Relaxed structures: HfZr3Se6Te2

In HfZr3Se6Te2 at 4.5 GPa, every Hf atom was replaced by Ti, Mo, Sn or Pt. Each began in the structure of HfZr3Se6Te2, and the atoms and the lattice relaxed at 4.5 GPa within its symmetry.

HfZr3Se6Te2 (P3m1), at 4.5 GPa, relaxed in r2SCAN+rVV10 (VASP):
{"group": "P3m1", "cell": {"a": 3.74, "c": 24.054}, "sites": [["Hf", "1a", 0, 0, 0.2529], ["Se", "1b", "1/3", "2/3", 0.0592], ["Se", "1b", "1/3", "2/3", 0.3152], ["Se", "1b", "1/3", "2/3", 0.5749], ["Se", "1b", "1/3", "2/3", 0.817], ["Se", "1c", "2/3", "1/3", 0.6865], ["Se", "1c", "2/3", "1/3", 0.9285], ["Te", "1c", "2/3", "1/3", 0.1758], ["Te", "1c", "2/3", "1/3", 0.4329], ["Zr", "1a", 0, 0, 0.5116], ["Zr", "1a", 0, 0, 0.7518], ["Zr", "1a", 0, 0, 0.9936]]}

TiZr3Se6Te2 (P3m1), at 4.5 GPa, relaxed in r2SCAN+rVV10 (VASP):
{"group": "P3m1", "cell": {"a": 3.698, "c": 23.909}, "sites": [["Se", "1b", "1/3", "2/3", 0.0632], ["Se", "1b", "1/3", "2/3", 0.3114], ["Se", "1b", "1/3", "2/3", 0.573], ["Se", "1b", "1/3", "2/3", 0.818], ["Se", "1c", "2/3", "1/3", 0.685], ["Se", "1c", "2/3", "1/3", 0.93], ["Te", "1c", "2/3", "1/3", 0.1805], ["Te", "1c", "2/3", "1/3", 0.4282], ["Ti", "1a", 0, 0, 0.2544], ["Zr", "1a", 0, 0, 0.5083], ["Zr", "1a", 0, 0, 0.7516], ["Zr", "1a", 0, 0, 0.9964]]}

TiZr3Se6Te2 (P3m1), at 4.5 GPa, relaxed in rev-vdW-DF2 (VASP):
{"group": "P3m1", "cell": {"a": 3.655, "c": 23.796}, "sites": [["Se", "1b", "1/3", "2/3", 0.0659], ["Se", "1b", "1/3", "2/3", 0.3124], ["Se", "1b", "1/3", "2/3", 0.5745], ["Se", "1b", "1/3", "2/3", 0.8202], ["Se", "1c", "2/3", "1/3", 0.6837], ["Se", "1c", "2/3", "1/3", 0.9291], ["Te", "1c", "2/3", "1/3", 0.1786], ["Te", "1c", "2/3", "1/3", 0.4256], ["Ti", "1a", 0, 0, 0.2532], ["Zr", "1a", 0, 0, 0.5077], ["Zr", "1a", 0, 0, 0.752], ["Zr", "1a", 0, 0, 0.9971]]}

MoZr3Se6Te2 (P3m1), at 4.5 GPa, relaxed in r2SCAN+rVV10 (VASP):
{"group": "P3m1", "cell": {"a": 3.653, "c": 24.012}, "sites": [["Mo", "1a", 0, 0, 0.2538], ["Se", "1b", "1/3", "2/3", 0.0646], ["Se", "1b", "1/3", "2/3", 0.3143], ["Se", "1b", "1/3", "2/3", 0.5727], ["Se", "1b", "1/3", "2/3", 0.8183], ["Se", "1c", "2/3", "1/3", 0.6842], ["Se", "1c", "2/3", "1/3", 0.9301], ["Te", "1c", "2/3", "1/3", 0.1799], ["Te", "1c", "2/3", "1/3", 0.4265], ["Zr", "1a", 0, 0, 0.5073], ["Zr", "1a", 0, 0, 0.7514], ["Zr", "1a", 0, 0, 0.9969]]}

MoZr3Se6Te2 (P3m1), at 4.5 GPa, relaxed in rev-vdW-DF2 (VASP):
{"group": "P3m1", "cell": {"a": 3.612, "c": 23.959}, "sites": [["Mo", "1a", 0, 0, 0.2528], ["Se", "1b", "1/3", "2/3", 0.0666], ["Se", "1b", "1/3", "2/3", 0.315], ["Se", "1b", "1/3", "2/3", 0.5746], ["Se", "1b", "1/3", "2/3", 0.8204], ["Se", "1c", "2/3", "1/3", 0.683], ["Se", "1c", "2/3", "1/3", 0.9288], ["Te", "1c", "2/3", "1/3", 0.1776], ["Te", "1c", "2/3", "1/3", 0.4248], ["Zr", "1a", 0, 0, 0.5074], ["Zr", "1a", 0, 0, 0.7518], ["Zr", "1a", 0, 0, 0.9972]]}

SnZr3Se6Te2 (P3m1), at 4.5 GPa, relaxed in r2SCAN+rVV10 (VASP):
{"group": "P3m1", "cell": {"a": 3.768, "c": 24.017}, "sites": [["Se", "1b", "1/3", "2/3", 0.0576], ["Se", "1b", "1/3", "2/3", 0.3192], ["Se", "1b", "1/3", "2/3", 0.5748], ["Se", "1b", "1/3", "2/3", 0.8161], ["Se", "1c", "2/3", "1/3", 0.6865], ["Se", "1c", "2/3", "1/3", 0.9276], ["Sn", "1a", 0, 0, 0.2532], ["Te", "1c", "2/3", "1/3", 0.1759], ["Te", "1c", "2/3", "1/3", 0.4335], ["Zr", "1a", 0, 0, 0.5119], ["Zr", "1a", 0, 0, 0.7513], ["Zr", "1a", 0, 0, 0.9923]]}

SnZr3Se6Te2 (P3m1), at 4.5 GPa, relaxed in rev-vdW-DF2 (VASP):
{"group": "P3m1", "cell": {"a": 3.736, "c": 23.979}, "sites": [["Se", "1b", "1/3", "2/3", 0.0587], ["Se", "1b", "1/3", "2/3", 0.3218], ["Se", "1b", "1/3", "2/3", 0.5763], ["Se", "1b", "1/3", "2/3", 0.8173], ["Se", "1c", "2/3", "1/3", 0.685], ["Se", "1c", "2/3", "1/3", 0.9259], ["Sn", "1a", 0, 0, 0.254], ["Te", "1c", "2/3", "1/3", 0.1735], ["Te", "1c", "2/3", "1/3", 0.4323], ["Zr", "1a", 0, 0, 0.512], ["Zr", "1a", 0, 0, 0.7512], ["Zr", "1a", 0, 0, 0.9919]]}

PtZr3Se6Te2 (P3m1), at 4.5 GPa, relaxed in r2SCAN+rVV10 (VASP):
{"group": "P3m1", "cell": {"a": 3.761, "c": 22.939}, "sites": [["Pt", "1a", 0, 0, 0.2521], ["Se", "1b", "1/3", "2/3", 0.0724], ["Se", "1b", "1/3", "2/3", 0.3088], ["Se", "1b", "1/3", "2/3", 0.5666], ["Se", "1b", "1/3", "2/3", 0.8191], ["Se", "1c", "2/3", "1/3", 0.683], ["Se", "1c", "2/3", "1/3", 0.9356], ["Te", "1c", "2/3", "1/3", 0.1891], ["Te", "1c", "2/3", "1/3", 0.4184], ["Zr", "1a", 0, 0, 0.0032], ["Zr", "1a", 0, 0, 0.5006], ["Zr", "1a", 0, 0, 0.7511]]}

PtZr3Se6Te2 (P3m1), at 4.5 GPa, relaxed in rev-vdW-DF2 (VASP):
{"group": "P3m1", "cell": {"a": 3.739, "c": 22.857}, "sites": [["Pt", "1a", 0, 0, 0.2523], ["Se", "1b", "1/3", "2/3", 0.0739], ["Se", "1b", "1/3", "2/3", 0.3102], ["Se", "1b", "1/3", "2/3", 0.5679], ["Se", "1b", "1/3", "2/3", 0.8204], ["Se", "1c", "2/3", "1/3", 0.6818], ["Se", "1c", "2/3", "1/3", 0.9342], ["Te", "1c", "2/3", "1/3", 0.1872], ["Te", "1c", "2/3", "1/3", 0.4171], ["Zr", "1a", 0, 0, 0.0031], ["Zr", "1a", 0, 0, 0.5006], ["Zr", "1a", 0, 0, 0.7512]]}
